Relaxed structures: Al2SiO5

In Al2SiO5, one Al atom in 8 (4-fold site) was replaced by Li, Sb or Au. All runs used one cell of 32 atoms, in which the atoms and the lattice relaxed.

Al2SiO5 (Pnma), relaxed in BEEF-vdW (VASP):
{"group": "Pnma", "cell": {"a": 7.78, "b": 5.825, "c": 7.574}, "sites": [["Al", "4a", 0, 0, 0], ["Al", "4c", 0.1535, 0.25, 0.357], ["O", "4c", 0.0006, 0.25, 0.5218], ["O", "4c", 0.0654, 0.25, 0.1425], ["O", "4c", 0.0898, 0.75, 0.141], ["O", "8d", 0.2242, 0.0141, 0.8743], ["Si", "4c", 0.159, 0.75, 0.3472]]}

Al2SiO5 (Pnma), relaxed in r2SCAN+D4 (our DFT code):
{"group": "Pnma", "cell": {"a": 7.654, "b": 5.759, "c": 7.481}, "sites": [["Al", "4a", 0, 0, 0], ["Al", "4c", 0.1554, 0.25, 0.3577], ["O", "4c", 0.0021, 0.25, 0.5237], ["O", "4c", 0.067, 0.25, 0.1432], ["O", "4c", 0.0916, 0.75, 0.1393], ["O", "8d", 0.222, 0.0143, 0.8738], ["Si", "4c", 0.1601, 0.75, 0.3461]]}

Li substituting for Al (4-fold site) in Al2SiO5 (Pnma), 1 in 8, spin-polarized, relaxed in HSE06 (our DFT code):
32
Lattice="0 5.7906 0 0.0486 0 7.5016 7.7108 0 0.0501" pbc="T T T"
O 3.906 4.343 0.228
O 0.486 1.448 1.029
O 6.025 2.961 0.962
O 0.674 4.343 1.037
O 6.025 5.725 0.962
Al 5.042 1.448 1.129
Si 5.137 4.343 1.216
Si 1.299 4.343 2.59
Li 1.375 1.448 2.738
O 4.412 1.448 2.74
O 2.213 3.04 2.8
O 4.655 4.343 2.769
O 2.213 5.646 2.8
O 7.72 4.343 3.615
Al 3.762 2.906 3.735
Al 3.762 5.78 3.735
O 7.486 1.448 3.778
O 5.56 0.062 4.788
O 3.166 1.448 4.839
O 5.56 2.833 4.788
Al 6.513 4.343 4.821
O 3.366 4.343 4.891
Si 6.359 1.448 4.997
Si 2.709 1.448 6.392
O 7.105 1.448 6.441
O 7.259 4.343 6.418
Al 2.75 4.343 6.517
O 1.8 0.097 6.665
O 1.8 2.798 6.665
O 3.978 1.448 7.332
Al 7.753 2.949 7.505
Al 7.753 5.737 7.505

Li substituting for Al (4-fold site) in Al2SiO5 (Pnma), 1 in 8, spin-polarized, relaxed in PBEsol (our DFT code):
32
Lattice="0 5.799 0 0.025 0 7.502 7.7393 0 0.0257" pbc="T T T"
O 3.866 4.349 0.233
O 6.029 2.977 0.939
O 6.029 5.721 0.939
O 0.475 1.45 1.007
O 0.701 4.349 1.044
Al 5.08 1.45 1.1
Si 5.131 4.349 1.193
Si 1.322 4.349 2.588
Li 1.304 1.45 2.684
O 4.435 1.45 2.721
O 2.238 3.033 2.82
O 4.662 4.349 2.762
O 2.238 5.666 2.82
O 0.05 4.349 3.603
Al 3.815 2.901 3.745
Al 3.815 5.797 3.745
O 7.562 1.45 3.776
O 5.546 0.057 4.751
O 3.194 1.45 4.834
O 5.546 2.843 4.751
Al 6.531 4.349 4.821
Si 6.41 1.45 4.906
O 3.372 4.349 4.887
Si 2.676 1.45 6.382
O 7.07 1.45 6.409
O 7.257 4.349 6.426
Al 2.694 4.349 6.508
O 1.754 0.091 6.607
O 1.754 2.808 6.607
O 3.927 1.45 7.355
Al 7.755 2.917 7.505
Al 7.755 5.782 7.505

Li substituting for Al (4-fold site) in Al2SiO5 (Pnma), 1 in 8, spin-polarized, relaxed in r2SCAN (our DFT code):
32
Lattice="0 5.7879 0 0.0408 0 7.4981 7.7007 0 0.0421" pbc="T T T"
O 3.895 4.341 0.232
O 0.487 1.447 1.027
O 6.021 2.961 0.96
O 0.678 4.341 1.034
O 6.021 5.721 0.96
Al 5.042 1.447 1.123
Si 5.132 4.341 1.217
Si 1.302 4.341 2.58
Li 1.345 1.447 2.735
O 4.412 1.447 2.733
O 2.215 3.035 2.791
O 4.652 4.341 2.771
O 2.215 5.646 2.791
O 7.716 4.341 3.611
Al 3.763 2.9 3.732
Al 3.763 5.782 3.732
O 7.471 1.447 3.768
O 5.534 0.061 4.781
O 3.152 1.447 4.83
O 5.534 2.833 4.781
Al 6.496 4.341 4.816
O 3.351 4.341 4.887
Si 6.353 1.447 4.974
Si 2.697 1.447 6.383
O 7.079 1.447 6.43
O 7.238 4.341 6.412
Al 2.732 4.341 6.515
O 1.785 0.097 6.652
O 1.785 2.797 6.652
O 3.968 1.447 7.322
Al 7.735 2.939 7.497
Al 7.735 5.743 7.497

Li substituting for Al (4-fold site) in Al2SiO5 (Pnma), 1 in 8, spin-polarized, relaxed in BEEF-vdW (VASP):
32
Lattice="0 5.8423 0 0.0269 0 7.5833 7.807 0 0.0277" pbc="T T T"
O 3.932 4.382 0.216
O 0.484 1.461 1.017
O 6.075 2.995 0.954
O 6.075 5.768 0.954
Al 5.106 1.461 1.118
O 0.69 4.382 1.066
Si 5.179 4.382 1.207
Si 1.314 4.382 2.621
Li 1.311 1.461 2.724
O 4.454 1.461 2.746
O 4.684 4.382 2.772
O 2.232 3.062 2.851
O 2.232 5.702 2.851
O 0.034 4.382 3.636
Al 3.826 0.001 3.767
O 7.612 1.461 3.832
Al 3.826 2.921 3.767
O 5.621 0.059 4.807
O 5.621 2.862 4.807
O 3.221 1.461 4.891
O 3.415 4.382 4.931
Al 6.601 4.382 4.882
Si 6.465 1.461 4.992
Si 2.715 1.461 6.448
O 7.144 1.461 6.489
O 7.333 4.382 6.498
Al 2.751 4.382 6.569
O 1.797 0.09 6.688
O 1.797 2.831 6.688
O 3.969 1.461 7.426
Al 7.83 2.948 7.587
Al 7.83 5.816 7.587

Li substituting for Al (4-fold site) in Al2SiO5 (Pnma), 1 in 8, spin-polarized, relaxed in r2SCAN+D4 (our DFT code):
32
Lattice="0 5.7786 0 0.039 0 7.4764 7.6786 0 0.0402" pbc="T T T"
O 3.884 4.334 0.236
O 0.49 1.445 1.026
O 6.01 2.956 0.959
O 0.682 4.334 1.025
O 6.01 5.712 0.959
Al 5.034 1.445 1.119
Si 5.123 4.334 1.216
Si 1.298 4.334 2.57
Li 1.34 1.445 2.731
O 4.402 1.445 2.725
O 2.209 3.029 2.782
O 4.645 4.334 2.768
O 2.209 5.639 2.782
O 7.684 4.334 3.59
O 7.441 1.445 3.746
Al 3.753 2.895 3.723
Al 3.753 5.773 3.723
O 5.509 0.062 4.77
O 3.138 1.445 4.811
O 5.509 2.828 4.77
Al 6.468 4.334 4.797
O 3.338 4.334 4.875
Si 6.33 1.445 4.956
Si 2.688 1.445 6.363
O 7.058 1.445 6.409
O 7.214 4.334 6.388
Al 2.72 4.334 6.5
O 1.777 0.097 6.631
O 1.777 2.792 6.631
O 3.961 1.445 7.297
Al 7.713 2.933 7.472
Al 7.713 5.735 7.472

Sb substituting for Al (4-fold site) in Al2SiO5 (Pnma), 1 in 8, relaxed in HSE06 (our DFT code):
32
Lattice="0 5.7496 0 -0.0431 0 7.8185 7.5208 0 -0.0439" pbc="T T T"
O 3.801 4.312 0.115
O 0.76 1.437 0.798
O 5.871 2.957 1.016
O 5.871 5.667 1.016
Al 4.884 1.437 1.067
O 0.7 4.312 1.061
Si 4.957 4.312 1.2
Si 1.148 4.312 2.637
O 4.228 1.437 2.728
O 4.35 4.312 2.734
Sb 0.513 1.437 2.854
O 1.97 2.925 2.951
O 1.97 5.699 2.951
O 7.408 4.312 3.571
Al 3.739 0.023 3.852
Al 3.739 2.851 3.852
O 5.481 0.095 4.803
O 5.481 2.78 4.803
O 0.291 1.437 4.864
O 3.3 4.312 4.947
O 3.137 1.437 4.989
Al 6.392 4.312 4.972
Si 6.281 1.437 5.299
Si 2.531 1.437 6.534
Al 2.677 4.312 6.595
O 6.972 4.312 6.636
O 1.68 0.034 6.72
O 1.68 2.84 6.72
O 6.537 1.437 6.892
O 3.733 1.437 7.573
Al 0 2.882 7.754
Al 0 5.742 7.754

Sb substituting for Al (4-fold site) in Al2SiO5 (Pnma), 1 in 8, relaxed in PBEsol (our DFT code):
32
Lattice="0 5.7706 0 -0.0405 0 7.8325 7.5169 0 -0.0416" pbc="T T T"
O 3.806 4.328 0.125
O 0.772 1.443 0.798
O 5.892 2.966 1.035
O 0.716 4.328 1.048
O 5.892 5.69 1.035
Al 4.889 1.443 1.06
Si 4.968 4.328 1.214
Si 1.156 4.328 2.635
O 4.238 1.443 2.729
O 4.36 4.328 2.753
Sb 0.497 1.443 2.86
O 1.986 2.937 2.951
O 1.986 5.719 2.951
O 7.39 4.328 3.56
Al 3.734 0.025 3.856
Al 3.734 2.86 3.856
O 5.468 0.096 4.812
O 5.468 2.789 4.812
O 0.301 1.443 4.895
O 3.125 1.443 4.987
O 3.297 4.328 4.957
Al 6.382 4.328 4.98
Si 6.271 1.443 5.319
Si 2.519 1.443 6.539
Al 2.679 4.328 6.612
O 1.667 0.029 6.727
O 1.667 2.856 6.727
O 6.954 4.328 6.653
O 6.513 1.443 6.926
O 3.737 1.443 7.575
Al 0.002 2.895 7.77
Al 0.002 5.76 7.77

Sb substituting for Al (4-fold site) in Al2SiO5 (Pnma), 1 in 8, relaxed in r2SCAN (our DFT code):
32
Lattice="0 5.7553 0 -0.0417 0 7.8266 7.5006 0 -0.0427" pbc="T T T"
O 3.784 4.316 0.125
O 0.765 1.439 0.804
O 5.861 2.961 1.017
O 5.861 5.672 1.017
Al 4.872 1.439 1.066
O 0.704 4.316 1.059
Si 4.946 4.316 1.206
Si 1.149 4.316 2.637
O 4.223 1.439 2.728
O 4.346 4.316 2.742
Sb 0.502 1.439 2.857
O 1.973 2.93 2.952
O 1.973 5.703 2.952
O 7.384 4.316 3.572
Al 3.728 0.024 3.855
Al 3.728 2.854 3.855
O 5.463 0.097 4.811
O 5.463 2.781 4.811
O 0.299 1.439 4.875
O 3.123 1.439 4.989
O 3.287 4.316 4.954
Al 6.372 4.316 4.98
Si 6.265 1.439 5.309
Si 2.522 1.439 6.535
Al 2.667 4.316 6.604
O 6.947 4.316 6.646
O 1.67 0.035 6.726
O 1.67 2.843 6.726
O 6.521 1.439 6.903
O 3.731 1.439 7.572
Al 0.002 2.886 7.764
Al 0.002 5.747 7.764

Sb substituting for Al (4-fold site) in Al2SiO5 (Pnma), 1 in 8, relaxed in BEEF-vdW (VASP):
32
Lattice="0 5.8158 0 -0.0422 0 7.8966 7.6284 0 -0.043" pbc="T T T"
O 3.861 4.362 0.12
O 0.747 1.454 0.795
O 5.946 2.99 1.036
O 5.946 5.733 1.036
Al 4.945 1.454 1.078
O 0.705 4.362 1.071
Si 5.025 4.362 1.216
Si 1.172 4.362 2.659
O 4.292 1.454 2.761
O 4.422 4.362 2.767
Sb 0.529 1.454 2.883
O 2.02 2.974 2.97
O 2.02 5.749 2.97
O 7.527 4.362 3.606
Al 3.792 0.021 3.891
Al 3.792 2.887 3.891
O 5.561 0.093 4.854
O 0.272 1.454 4.919
O 5.561 2.815 4.854
O 3.181 1.454 5.039
O 3.353 4.362 5.001
Al 6.49 4.362 5.017
Si 6.357 1.454 5.357
Si 2.573 1.454 6.601
Al 2.722 4.362 6.666
O 7.078 4.362 6.7
O 1.713 0.036 6.786
O 1.713 2.872 6.786
O 6.614 1.454 6.964
O 3.782 1.454 7.652
Al -0.002 2.916 7.825
Al -0.002 5.807 7.825

Sb substituting for Al (4-fold site) in Al2SiO5 (Pnma), 1 in 8, relaxed in r2SCAN+D4 (our DFT code):
32
Lattice="0 5.7457 0 -0.0419 0 7.8089 7.4702 0 -0.043" pbc="T T T"
O 3.773 4.309 0.122
O 0.771 1.436 0.805
O 5.846 2.955 1.019
O 5.846 5.663 1.019
Al 4.855 1.436 1.061
O 0.708 4.309 1.053
Si 4.931 4.309 1.204
Si 1.146 4.309 2.63
O 4.208 1.436 2.719
O 4.33 4.309 2.737
Sb 0.494 1.436 2.851
O 1.966 2.923 2.944
O 1.966 5.696 2.944
O 7.35 4.309 3.561
Al 3.711 0.025 3.844
Al 3.711 2.848 3.844
O 5.436 0.097 4.8
O 5.436 2.776 4.8
O 0.302 1.436 4.868
O 3.27 4.309 4.941
O 3.107 1.436 4.974
Al 6.342 4.309 4.969
Si 6.237 1.436 5.3
Si 2.507 1.436 6.517
Al 2.655 4.309 6.588
O 6.911 4.309 6.633
O 1.657 0.033 6.709
O 1.657 2.84 6.709
O 6.49 1.436 6.892
O 3.716 1.436 7.551
Al 0.002 2.882 7.749
Al 0.002 5.737 7.749

Au substituting for Al (4-fold site) in Al2SiO5 (Pnma), 1 in 8, relaxed in HSE06 (our DFT code):
32
Lattice="0 5.7919 0 -0.0309 0 7.7282 7.5328 0 -0.0318" pbc="T T T"
O 3.809 4.344 0.15
O 0.672 1.448 0.869
O 5.885 2.969 1.012
O 0.681 4.344 1.031
O 5.885 5.718 1.012
Al 4.885 1.448 1.074
Si 4.982 4.344 1.212
Si 1.148 4.344 2.611
O 4.254 1.448 2.718
Au 0.607 1.448 2.78
O 4.42 4.344 2.75
O 2.057 3.041 2.901
O 2.057 5.647 2.901
O 7.401 4.344 3.53
Al 3.717 0.017 3.817
Al 3.717 2.879 3.817
O 0.276 1.448 4.666
O 5.478 0.103 4.76
O 5.478 2.793 4.76
O 3.125 1.448 4.933
O 3.322 4.344 4.944
Al 6.364 4.344 4.904
Si 6.294 1.448 5.187
Si 2.544 1.448 6.469
Al 2.663 4.344 6.567
O 6.977 4.344 6.558
O 1.679 0.055 6.685
O 1.679 2.841 6.685
O 6.661 1.448 6.766
O 3.765 1.448 7.485
Al -0.008 2.925 7.674
Al -0.008 5.762 7.674

Au substituting for Al (4-fold site) in Al2SiO5 (Pnma), 1 in 8, relaxed in PBEsol (our DFT code):
32
Lattice="0 5.8084 0 -0.0284 0 7.7455 7.5388 0 -0.0295" pbc="T T T"
O 3.803 4.356 0.162
O 0.678 1.452 0.86
O 5.902 2.978 1.02
O 0.693 4.356 1.022
O 5.902 5.734 1.02
Al 4.897 1.452 1.078
Si 4.99 4.356 1.221
Si 1.154 4.356 2.611
O 4.27 1.452 2.729
Au 0.591 1.452 2.785
O 4.434 4.356 2.77
O 2.08 3.049 2.898
O 2.08 5.664 2.898
O 7.404 4.356 3.535
Al 3.724 0.02 3.831
Al 3.724 2.884 3.831
O 0.293 1.452 4.694
O 5.472 0.102 4.773
O 5.472 2.802 4.773
O 3.123 1.452 4.939
Al 6.366 4.356 4.918
O 3.326 4.356 4.959
Si 6.3 1.452 5.195
Si 2.541 1.452 6.483
Al 2.661 4.356 6.586
O 6.972 4.356 6.579
O 1.669 0.052 6.693
O 1.669 2.852 6.693
O 6.654 1.452 6.79
O 3.774 1.452 7.499
Al -0.009 2.935 7.694
Al -0.009 5.778 7.694

Au substituting for Al (4-fold site) in Al2SiO5 (Pnma), 1 in 8, relaxed in r2SCAN (our DFT code):
32
Lattice="0 5.7894 0 -0.032 0 7.7383 7.5237 0 -0.033" pbc="T T T"
O 3.799 4.342 0.156
O 0.672 1.447 0.86
O 5.883 2.969 1.015
O 0.686 4.342 1.029
O 5.883 5.715 1.015
Al 4.882 1.447 1.076
Si 4.977 4.342 1.217
Si 1.158 4.342 2.608
O 4.262 1.447 2.723
Au 0.567 1.447 2.784
O 4.422 4.342 2.758
O 2.074 3.039 2.893
O 2.074 5.645 2.893
O 7.402 4.342 3.533
Al 3.713 0.019 3.823
Al 3.713 2.876 3.823
O 0.274 1.447 4.691
O 5.464 0.1 4.766
O 5.464 2.795 4.766
O 3.117 1.447 4.937
Al 6.36 4.342 4.908
O 3.311 4.342 4.952
Si 6.277 1.447 5.196
Si 2.539 1.447 6.474
Al 2.656 4.342 6.576
O 6.961 4.342 6.566
O 1.671 0.054 6.69
O 1.671 2.84 6.69
O 6.638 1.447 6.778
O 3.763 1.447 7.49
Al -0.01 2.925 7.685
Al -0.01 5.759 7.685

Au substituting for Al (4-fold site) in Al2SiO5 (Pnma), 1 in 8, relaxed in BEEF-vdW (VASP):
32
Lattice="0 5.8514 0 -0.0234 0 7.8136 7.6417 0 -0.0244" pbc="T T T"
O 3.856 4.389 0.157
O 0.651 1.463 0.859
O 5.954 3.003 1.02
O 0.686 4.389 1.049
O 5.954 5.774 1.02
Al 4.949 1.463 1.096
Si 5.042 4.389 1.224
Si 1.188 4.389 2.636
Au 0.561 1.463 2.81
O 4.33 1.463 2.763
O 4.495 4.389 2.783
O 2.124 3.08 2.915
O 2.124 5.697 2.915
O 7.549 4.389 3.589
Al 3.773 0.018 3.865
Al 3.773 2.907 3.865
O 0.274 1.463 4.743
O 5.568 0.097 4.821
O 5.568 2.829 4.821
O 3.183 1.463 5
O 3.377 4.389 5.002
Al 6.482 4.389 4.963
Si 6.378 1.463 5.25
Si 2.594 1.463 6.551
Al 2.709 4.389 6.643
O 7.094 4.389 6.638
O 1.717 0.056 6.762
O 6.749 1.463 6.844
O 1.717 2.869 6.762
O 3.819 1.463 7.583
Al -0.005 2.958 7.759
Al -0.005 5.819 7.759

Au substituting for Al (4-fold site) in Al2SiO5 (Pnma), 1 in 8, relaxed in r2SCAN+D4 (our DFT code):
32
Lattice="0 5.7787 0 -0.0336 0 7.7222 7.4949 0 -0.0346" pbc="T T T"
O 3.786 4.334 0.156
O 0.679 1.445 0.857
O 5.868 2.963 1.017
O 0.688 4.334 1.023
O 5.868 5.706 1.017
Al 4.866 1.445 1.072
Si 4.962 4.334 1.217
Si 1.156 4.334 2.6
O 4.25 1.445 2.716
Au 0.558 1.445 2.777
O 4.409 4.334 2.755
O 2.069 3.03 2.881
O 2.069 5.638 2.881
O 7.373 4.334 3.524
Al 3.698 0.019 3.814
Al 3.698 2.87 3.814
O 0.272 1.445 4.684
O 5.437 0.099 4.757
O 5.437 2.79 4.757
O 3.1 1.445 4.922
O 3.293 4.334 4.94
Al 6.332 4.334 4.897
Si 6.248 1.445 5.187
Si 2.523 1.445 6.457
Al 2.642 4.334 6.562
O 6.925 4.334 6.553
O 1.657 0.053 6.672
O 1.657 2.836 6.672
O 6.605 1.445 6.768
O 3.748 1.445 7.471
Al -0.012 2.919 7.67
Al -0.012 5.749 7.67
